Relaxed structures: Pt3In

Films of Pt3In with (111) faces were cut to different thicknesses. Each has the bulk's composition, and bare surfaces. The in-plane lattice was held at the bulk's, and all atoms relaxed.

Pt3In (Pm-3m), relaxed in r2SCAN+D3(BJ)+SOC (our DFT code):
{"group": "Pm-3m", "cell": {"a": 3.994}, "sites": [["In", "1a", 0, 0, 0], ["Pt", "3c", 0, 0.5, 0.5]]}

The (111) surface of Pt3In (Pm-3m), 4.6 Å film, relaxed in r2SCAN (our DFT code):
8
Lattice="5.6769 0 0 -2.8384 4.9163 0 0 0 15.3052" pbc="T T F"
In 2.838 1.639 6.261
Pt 0 1.69 6.586
Pt -1.375 4.071 6.586
Pt 1.375 4.071 6.586
Pt 1.464 0.845 8.719
Pt 4.213 0.845 8.719
Pt 2.838 3.226 8.719
In 0 3.278 9.044

The (111) surface of Pt3In (Pm-3m), 4.6 Å film, relaxed in PBEsol (VASP):
8
Lattice="5.6467 0 0 -2.8233 4.8902 0 0 0 15.3052" pbc="T T F"
In 2.823 1.63 6.256
Pt 0 1.68 6.593
Pt -1.368 4.05 6.593
Pt 1.368 4.05 6.593
Pt 1.455 0.84 8.712
Pt 4.192 0.84 8.712
Pt 2.823 3.21 8.712
In 0 3.26 9.049

The (111) surface of Pt3In (Pm-3m), 4.6 Å film, relaxed in r2SCAN+D3(BJ)+SOC (our DFT code):
8
Lattice="5.6478 0 0 -2.8239 4.8911 0 0 0 15.3052" pbc="T T F"
In 2.824 1.63 6.259
Pt 0 1.674 6.577
Pt -1.374 4.054 6.577
Pt 1.374 4.054 6.577
Pt 1.45 0.837 8.728
Pt 4.198 0.837 8.728
Pt 2.824 3.217 8.728
In 0 3.261 9.046

The (111) surface of Pt3In (Pm-3m), 6.9 Å film, relaxed in r2SCAN (our DFT code):
12
Lattice="5.6769 0 0 -2.8384 4.9163 0 0 0 17.6105" pbc="T T F"
In 2.838 1.639 6.319
Pt 0 1.642 6.561
Pt -1.416 4.095 6.561
Pt 1.416 4.095 6.561
Pt 1.419 0.819 8.805
Pt 4.258 0.819 8.805
In 0 3.278 8.805
Pt 2.838 3.278 8.805
Pt -1.416 2.46 11.049
Pt 1.416 2.46 11.049
Pt 0 4.913 11.049
In 0 0 11.292

The (111) surface of Pt3In (Pm-3m), 6.9 Å film, relaxed in PBEsol (VASP):
12
Lattice="5.6467 0 0 -2.8233 4.8902 0 0 0 17.6105" pbc="T T F"
In 2.823 1.63 6.323
Pt 0 1.631 6.574
Pt -1.411 4.075 6.574
Pt 1.411 4.075 6.574
Pt 1.412 0.815 8.805
Pt 4.235 0.815 8.805
In 0 3.26 8.805
Pt 2.823 3.26 8.805
Pt -1.411 2.446 11.037
Pt 1.411 2.446 11.037
Pt 0 4.889 11.037
In 0 0 11.287

The (111) surface of Pt3In (Pm-3m), 6.9 Å film, relaxed in r2SCAN+D3(BJ)+SOC (our DFT code):
12
Lattice="5.6478 0 0 -2.8239 4.8911 0 0 0 17.6105" pbc="T T F"
In 2.824 1.63 6.299
Pt 0 1.636 6.559
Pt -1.407 4.073 6.559
Pt 1.407 4.073 6.559
Pt 1.412 0.815 8.805
Pt 4.236 0.815 8.805
In 0 3.261 8.805
Pt 2.824 3.261 8.805
Pt -1.407 2.448 11.051
Pt 1.407 2.448 11.051
Pt 0 4.886 11.051
In 0 0 11.311

The (111) surface of Pt3In (Pm-3m), 9.2 Å film, relaxed in r2SCAN (our DFT code):
16
Lattice="5.6769 0 0 -2.8384 4.9163 0 0 0 19.9157" pbc="T T F"
In 2.838 1.639 6.296
Pt 0 1.64 6.577
Pt -1.418 4.096 6.577
Pt 1.418 4.096 6.577
Pt 1.435 0.828 8.815
Pt 4.242 0.828 8.815
In 0 3.278 8.827
Pt 2.838 3.26 8.815
In 0 0 11.089
Pt 2.838 0.018 11.101
Pt 1.435 2.449 11.101
Pt 4.242 2.449 11.101
Pt 0 1.637 13.339
Pt -1.42 4.098 13.339
Pt 1.42 4.098 13.339
In 2.838 1.639 13.619

The (111) surface of Pt3In (Pm-3m), 9.2 Å film, relaxed in PBEsol (VASP):
16
Lattice="5.6467 0 0 -2.8233 4.8902 0 0 0 19.9157" pbc="T T F"
In 2.823 1.63 6.306
Pt 0 1.631 6.593
Pt -1.411 4.075 6.593
Pt 1.411 4.075 6.593
Pt 1.428 0.825 8.817
Pt 4.218 0.825 8.817
Pt 2.823 3.241 8.817
In 0 3.26 8.837
In 0 0 11.079
Pt 2.823 0.019 11.098
Pt 1.428 2.435 11.098
Pt 4.218 2.435 11.098
Pt 0 1.629 13.323
Pt -1.412 4.076 13.323
Pt 1.412 4.076 13.323
In 2.823 1.63 13.609

The (111) surface of Pt3In (Pm-3m), 9.2 Å film, relaxed in r2SCAN+D3(BJ)+SOC (our DFT code):
16
Lattice="5.6478 0 0 -2.8239 4.8911 0 0 0 19.9157" pbc="T T F"
In 2.824 1.63 6.28
Pt 0 1.635 6.575
Pt -1.408 4.073 6.575
Pt 1.408 4.073 6.575
Pt 1.428 0.824 8.811
Pt 4.22 0.824 8.811
Pt 2.824 3.243 8.811
In 0 3.261 8.835
In 0 0 11.081
Pt 2.824 0.018 11.105
Pt 1.428 2.437 11.105
Pt 4.22 2.437 11.105
Pt 0 1.625 13.34
Pt -1.416 4.078 13.34
Pt 1.416 4.078 13.34
In 2.824 1.63 13.636

The (111) surface of Pt3In (Pm-3m), 11.5 Å film, relaxed in r2SCAN (our DFT code):
20
Lattice="5.6769 0 0 -2.8384 4.9163 0 0 0 22.2209" pbc="T T F"
In 2.838 1.639 6.334
Pt 0 1.635 6.567
Pt -1.423 4.099 6.567
Pt 1.423 4.099 6.567
Pt 1.431 0.826 8.823
Pt 4.246 0.826 8.823
In 0 3.278 8.807
Pt 2.838 3.264 8.823
In 0 0 11.11
Pt 2.838 0 11.11
Pt -1.419 2.458 11.11
Pt 1.419 2.458 11.11
In 2.838 1.639 13.414
Pt 0 1.652 13.398
Pt -1.407 4.09 13.398
Pt 1.407 4.09 13.398
Pt 1.416 0.817 15.654
Pt 4.261 0.817 15.654
Pt 2.838 3.281 15.654
In 0 3.278 15.886

The (111) surface of Pt3In (Pm-3m), 11.5 Å film, relaxed in PBEsol (VASP):
20
Lattice="5.6467 0 0 -2.8233 4.8902 0 0 0 22.2209" pbc="T T F"
In 2.823 1.63 6.342
Pt 0 1.626 6.591
Pt -1.415 4.077 6.591
Pt 1.415 4.077 6.591
Pt 1.425 0.823 8.831
Pt 4.222 0.823 8.831
Pt 2.823 3.245 8.831
In 0 3.26 8.824
In 0 0 11.11
Pt 2.823 0 11.11
Pt -1.412 2.445 11.11
Pt 1.412 2.445 11.11
Pt 0 1.645 13.39
In 2.823 1.63 13.397
Pt -1.398 4.067 13.39
Pt 1.398 4.067 13.39
Pt 1.408 0.813 15.63
Pt 4.239 0.813 15.63
Pt 2.823 3.264 15.63
In 0 3.26 15.879

The (111) surface of Pt3In (Pm-3m), 11.5 Å film, relaxed in r2SCAN+D3(BJ)+SOC (our DFT code):
20
Lattice="5.6478 0 0 -2.8239 4.8911 0 0 0 22.2209" pbc="T T F"
In 2.824 1.63 6.308
Pt 0 1.632 6.572
Pt -1.411 4.075 6.572
Pt 1.411 4.075 6.572
Pt 1.424 0.822 8.822
Pt 4.224 0.822 8.822
Pt 2.824 3.247 8.822
In 0 3.261 8.818
In 0 0 11.11
Pt 2.824 0 11.11
Pt -1.412 2.446 11.11
Pt 1.412 2.446 11.11
Pt 0 1.644 13.399
In 2.824 1.63 13.403
Pt -1.4 4.069 13.399
Pt 1.4 4.069 13.399
Pt 1.413 0.816 15.649
Pt 4.235 0.816 15.649
Pt 2.824 3.259 15.649
In 0 3.261 15.913
